Relaxed structures: MgAlB4

One point defect at a time was put into MgAlB4: Mg vacancy; Al vacancy. The perfect cell has 24 atoms. Its lattice was held, and the atoms relaxed.

A neutral Mg vacancy in MgAlB4 (Immm), 24-atom cell, relaxed in rev-vdW-DF2 (CP2K):
{"group": "Fmmm", "cell": {"a": 6.091, "b": 10.525, "c": 13.436}, "sites": [["Al", "8e", 0.25, 0.25, 0], ["Al", "8i", 0, 0, 0.2556], ["B", "16m", 0, 0.1657, 0.1266], ["B", "16m", 0, 0.1665, 0.3773], ["B", "32p", 0.2476, 0.0826, 0.3772], ["Mg", "4a", 0, 0, 0], ["Mg", "8f", 0.25, 0.25, 0.25]]}
